Relaxed structures: BaZnGa2Al

A uniaxial stress strained BaZnGa2Al along [001]. Positive strain is tensile. The atoms and the rest of the lattice relaxed, so that the only stress is the imposed one.

BaZnGa2Al (I-4m2), relaxed in MS-PBEl (VASP):
{"group": "I-4m2", "cell": {"a": 4.48, "c": 11.152}, "sites": [["Al", "2d", 0, 0.5, 0.75], ["Ba", "2a", 0, 0, 0], ["Ga", "4e", 0, 0, 0.3798], ["Zn", "2c", 0, 0.5, 0.25]]}

BaZnGa2Al (I-4m2), relaxed in r2SCAN+SOC (our DFT code):
{"group": "I-4m2", "cell": {"a": 4.451, "c": 11.151}, "sites": [["Al", "2d", 0, 0.5, 0.75], ["Ba", "2a", 0, 0, 0], ["Ga", "4e", 0, 0, 0.3802], ["Zn", "2c", 0, 0.5, 0.25]]}

BaZnGa2Al (I-4m2), relaxed in HSE06 (our DFT code):
{"group": "I-4m2", "cell": {"a": 4.47, "c": 11.202}, "sites": [["Al", "2d", 0, 0.5, 0.75], ["Ba", "2a", 0, 0, 0], ["Ga", "4e", 0, 0, 0.3815], ["Zn", "2c", 0, 0.5, 0.25]]}

BaZnGa2Al (I-4m2), relaxed in HSE03+SOC (our DFT code):
{"group": "I-4m2", "cell": {"a": 4.476, "c": 11.206}, "sites": [["Al", "2d", 0, 0.5, 0.75], ["Ba", "2a", 0, 0, 0], ["Ga", "4e", 0, 0, 0.3814], ["Zn", "2c", 0, 0.5, 0.25]]}

BaZnGa2Al (I-4m2), -2% uniaxial strain along [001], relaxed in r2SCAN (our DFT code):
{"group": "I-4m2", "cell": {"a": 4.479, "c": 10.924}, "sites": [["Al", "2d", 0, 0.5, 0.75], ["Ba", "2a", 0, 0, 0], ["Ga", "4e", 0, 0, 0.3799], ["Zn", "2c", 0, 0.5, 0.25]]}

BaZnGa2Al (I-4m2), -2% uniaxial strain along [001], relaxed in PBEsol (our DFT code):
{"group": "I-4m2", "cell": {"a": 4.439, "c": 10.788}, "sites": [["Al", "2d", 0, 0.5, 0.75], ["Ba", "2a", 0, 0, 0], ["Ga", "4e", 0, 0, 0.3806], ["Zn", "2c", 0, 0.5, 0.25]]}

BaZnGa2Al (I-4m2), -2% uniaxial strain along [001], relaxed in LDA (GPAW):
{"group": "I-4m2", "cell": {"a": 4.401, "c": 10.716}, "sites": [["Al", "2d", 0, 0.5, 0.75], ["Ba", "2a", 0, 0, 0], ["Ga", "4e", 0, 0, 0.3804], ["Zn", "2c", 0, 0.5, 0.25]]}

BaZnGa2Al (I-4m2), -2% uniaxial strain along [001], relaxed in r2SCAN+SOC (our DFT code):
{"group": "I-4m2", "cell": {"a": 4.478, "c": 10.928}, "sites": [["Al", "2d", 0, 0.5, 0.75], ["Ba", "2a", 0, 0, 0], ["Ga", "4e", 0, 0, 0.3799], ["Zn", "2c", 0, 0.5, 0.25]]}

BaZnGa2Al (I-4m2), -2% uniaxial strain along [001], relaxed in HSE06 (our DFT code):
{"group": "I-4m2", "cell": {"a": 4.495, "c": 10.979}, "sites": [["Al", "2d", 0, 0.5, 0.75], ["Ba", "2a", 0, 0, 0], ["Ga", "4e", 0, 0, 0.3812], ["Zn", "2c", 0, 0.5, 0.25]]}

BaZnGa2Al (I-4m2), -2% uniaxial strain along [001], relaxed in HSE03+SOC (our DFT code):
{"group": "I-4m2", "cell": {"a": 4.501, "c": 10.982}, "sites": [["Al", "2d", 0, 0.5, 0.75], ["Ba", "2a", 0, 0, 0], ["Ga", "4e", 0, 0, 0.3811], ["Zn", "2c", 0, 0.5, 0.25]]}

BaZnGa2Al (I-4m2), -1% uniaxial strain along [001], relaxed in r2SCAN (our DFT code):
{"group": "I-4m2", "cell": {"a": 4.466, "c": 11.036}, "sites": [["Al", "2d", 0, 0.5, 0.75], ["Ba", "2a", 0, 0, 0], ["Ga", "4e", 0, 0, 0.38], ["Zn", "2c", 0, 0.5, 0.25]]}

BaZnGa2Al (I-4m2), -1% uniaxial strain along [001], relaxed in PBEsol (our DFT code):
{"group": "I-4m2", "cell": {"a": 4.424, "c": 10.898}, "sites": [["Al", "2d", 0, 0.5, 0.75], ["Ba", "2a", 0, 0, 0], ["Ga", "4e", 0, 0, 0.3809], ["Zn", "2c", 0, 0.5, 0.25]]}

BaZnGa2Al (I-4m2), -1% uniaxial strain along [001], relaxed in LDA (GPAW):
{"group": "I-4m2", "cell": {"a": 4.386, "c": 10.825}, "sites": [["Al", "2d", 0, 0.5, 0.75], ["Ba", "2a", 0, 0, 0], ["Ga", "4e", 0, 0, 0.3808], ["Zn", "2c", 0, 0.5, 0.25]]}

BaZnGa2Al (I-4m2), -1% uniaxial strain along [001], relaxed in r2SCAN+SOC (our DFT code):
{"group": "I-4m2", "cell": {"a": 4.464, "c": 11.039}, "sites": [["Al", "2d", 0, 0.5, 0.75], ["Ba", "2a", 0, 0, 0], ["Ga", "4e", 0, 0, 0.3801], ["Zn", "2c", 0, 0.5, 0.25]]}

BaZnGa2Al (I-4m2), -1% uniaxial strain along [001], relaxed in HSE06 (our DFT code):
{"group": "I-4m2", "cell": {"a": 4.482, "c": 11.091}, "sites": [["Al", "2d", 0, 0.5, 0.75], ["Ba", "2a", 0, 0, 0], ["Ga", "4e", 0, 0, 0.3814], ["Zn", "2c", 0, 0.5, 0.25]]}

BaZnGa2Al (I-4m2), -1% uniaxial strain along [001], relaxed in HSE03+SOC (our DFT code):
{"group": "I-4m2", "cell": {"a": 4.488, "c": 11.094}, "sites": [["Al", "2d", 0, 0.5, 0.75], ["Ba", "2a", 0, 0, 0], ["Ga", "4e", 0, 0, 0.3813], ["Zn", "2c", 0, 0.5, 0.25]]}

BaZnGa2Al (I-4m2), +1% uniaxial strain along [001], relaxed in r2SCAN (our DFT code):
{"group": "I-4m2", "cell": {"a": 4.438, "c": 11.259}, "sites": [["Al", "2d", 0, 0.5, 0.75], ["Ba", "2a", 0, 0, 0], ["Ga", "4e", 0, 0, 0.3802], ["Zn", "2c", 0, 0.5, 0.25]]}

BaZnGa2Al (I-4m2), +1% uniaxial strain along [001], relaxed in PBEsol (our DFT code):
{"group": "I-4m2", "cell": {"a": 4.396, "c": 11.118}, "sites": [["Al", "2d", 0, 0.5, 0.75], ["Ba", "2a", 0, 0, 0], ["Ga", "4e", 0, 0, 0.3813], ["Zn", "2c", 0, 0.5, 0.25]]}

BaZnGa2Al (I-4m2), +1% uniaxial strain along [001], relaxed in LDA (GPAW):
{"group": "I-4m2", "cell": {"a": 4.357, "c": 11.044}, "sites": [["Al", "2d", 0, 0.5, 0.75], ["Ba", "2a", 0, 0, 0], ["Ga", "4e", 0, 0, 0.3812], ["Zn", "2c", 0, 0.5, 0.25]]}

BaZnGa2Al (I-4m2), +1% uniaxial strain along [001], relaxed in r2SCAN+SOC (our DFT code):
{"group": "I-4m2", "cell": {"a": 4.437, "c": 11.262}, "sites": [["Al", "2d", 0, 0.5, 0.75], ["Ba", "2a", 0, 0, 0], ["Ga", "4e", 0, 0, 0.3802], ["Zn", "2c", 0, 0.5, 0.25]]}

BaZnGa2Al (I-4m2), +1% uniaxial strain along [001], relaxed in HSE06 (our DFT code):
{"group": "I-4m2", "cell": {"a": 4.456, "c": 11.315}, "sites": [["Al", "2d", 0, 0.5, 0.75], ["Ba", "2a", 0, 0, 0], ["Ga", "4e", 0, 0, 0.3817], ["Zn", "2c", 0, 0.5, 0.25]]}

BaZnGa2Al (I-4m2), +1% uniaxial strain along [001], relaxed in HSE03+SOC (our DFT code):
{"group": "I-4m2", "cell": {"a": 4.463, "c": 11.318}, "sites": [["Al", "2d", 0, 0.5, 0.75], ["Ba", "2a", 0, 0, 0], ["Ga", "4e", 0, 0, 0.3815], ["Zn", "2c", 0, 0.5, 0.25]]}

BaZnGa2Al (I-4m2), +2% uniaxial strain along [001], relaxed in r2SCAN (our DFT code):
{"group": "I-4m2", "cell": {"a": 4.425, "c": 11.37}, "sites": [["Al", "2d", 0, 0.5, 0.75], ["Ba", "2a", 0, 0, 0], ["Ga", "4e", 0, 0, 0.3802], ["Zn", "2c", 0, 0.5, 0.25]]}

BaZnGa2Al (I-4m2), +2% uniaxial strain along [001], relaxed in PBEsol (our DFT code):
{"group": "I-4m2", "cell": {"a": 4.382, "c": 11.228}, "sites": [["Al", "2d", 0, 0.5, 0.75], ["Ba", "2a", 0, 0, 0], ["Ga", "4e", 0, 0, 0.3815], ["Zn", "2c", 0, 0.5, 0.25]]}

BaZnGa2Al (I-4m2), +2% uniaxial strain along [001], relaxed in LDA (GPAW):
{"group": "I-4m2", "cell": {"a": 4.343, "c": 11.153}, "sites": [["Al", "2d", 0, 0.5, 0.75], ["Ba", "2a", 0, 0, 0], ["Ga", "4e", 0, 0, 0.3813], ["Zn", "2c", 0, 0.5, 0.25]]}

BaZnGa2Al (I-4m2), +2% uniaxial strain along [001], relaxed in MS-PBEl (VASP):
{"group": "I-4m2", "cell": {"a": 4.459, "c": 11.36}, "sites": [["Al", "2d", 0, 0.5, 0.75], ["Ba", "2a", 0, 0, 0], ["Ga", "4e", 0, 0, 0.379], ["Zn", "2c", 0, 0.5, 0.25]]}

BaZnGa2Al (I-4m2), +2% uniaxial strain along [001], relaxed in r2SCAN+SOC (our DFT code):
{"group": "I-4m2", "cell": {"a": 4.423, "c": 11.374}, "sites": [["Al", "2d", 0, 0.5, 0.75], ["Ba", "2a", 0, 0, 0], ["Ga", "4e", 0, 0, 0.3801], ["Zn", "2c", 0, 0.5, 0.25]]}

BaZnGa2Al (I-4m2), +2% uniaxial strain along [001], relaxed in HSE06 (our DFT code):
{"group": "I-4m2", "cell": {"a": 4.443, "c": 11.427}, "sites": [["Al", "2d", 0, 0.5, 0.75], ["Ba", "2a", 0, 0, 0], ["Ga", "4e", 0, 0, 0.3818], ["Zn", "2c", 0, 0.5, 0.25]]}

BaZnGa2Al (I-4m2), +2% uniaxial strain along [001], relaxed in HSE03+SOC (our DFT code):
{"group": "I-4m2", "cell": {"a": 4.451, "c": 11.43}, "sites": [["Al", "2d", 0, 0.5, 0.75], ["Ba", "2a", 0, 0, 0], ["Ga", "4e", 0, 0, 0.3816], ["Zn", "2c", 0, 0.5, 0.25]]}

BaZnGa2Al (I-4m2), +2% uniaxial strain along [001], other dimensions held, relaxed in r2SCAN (our DFT code):
{"group": "I-4m2", "cell": {"a": 4.452, "c": 11.37}, "sites": [["Al", "2d", 0, 0.5, 0.75], ["Ba", "2a", 0, 0, 0], ["Ga", "4e", 0, 0, 0.3799], ["Zn", "2c", 0, 0.5, 0.25]]}

BaZnGa2Al (I-4m2), +2% uniaxial strain along [001], other dimensions held, relaxed in PBEsol (our DFT code):
{"group": "I-4m2", "cell": {"a": 4.41, "c": 11.228}, "sites": [["Al", "2d", 0, 0.5, 0.75], ["Ba", "2a", 0, 0, 0], ["Ga", "4e", 0, 0, 0.3812], ["Zn", "2c", 0, 0.5, 0.25]]}

BaZnGa2Al (I-4m2), +2% uniaxial strain along [001], other dimensions held, relaxed in LDA (GPAW):
{"group": "I-4m2", "cell": {"a": 4.371, "c": 11.153}, "sites": [["Al", "2d", 0, 0.5, 0.75], ["Ba", "2a", 0, 0, 0], ["Ga", "4e", 0, 0, 0.381], ["Zn", "2c", 0, 0.5, 0.25]]}

BaZnGa2Al (I-4m2), +2% uniaxial strain along [001], other dimensions held, relaxed in r2SCAN+SOC (our DFT code):
{"group": "I-4m2", "cell": {"a": 4.451, "c": 11.374}, "sites": [["Al", "2d", 0, 0.5, 0.75], ["Ba", "2a", 0, 0, 0], ["Ga", "4e", 0, 0, 0.3799], ["Zn", "2c", 0, 0.5, 0.25]]}

BaZnGa2Al (I-4m2), +2% uniaxial strain along [001], other dimensions held, relaxed in HSE06 (our DFT code):
{"group": "I-4m2", "cell": {"a": 4.47, "c": 11.427}, "sites": [["Al", "2d", 0, 0.5, 0.75], ["Ba", "2a", 0, 0, 0], ["Ga", "4e", 0, 0, 0.3816], ["Zn", "2c", 0, 0.5, 0.25]]}

BaZnGa2Al (I-4m2), +2% uniaxial strain along [001], other dimensions held, relaxed in HSE03+SOC (our DFT code):
{"group": "I-4m2", "cell": {"a": 4.476, "c": 11.43}, "sites": [["Al", "2d", 0, 0.5, 0.75], ["Ba", "2a", 0, 0, 0], ["Ga", "4e", 0, 0, 0.3813], ["Zn", "2c", 0, 0.5, 0.25]]}
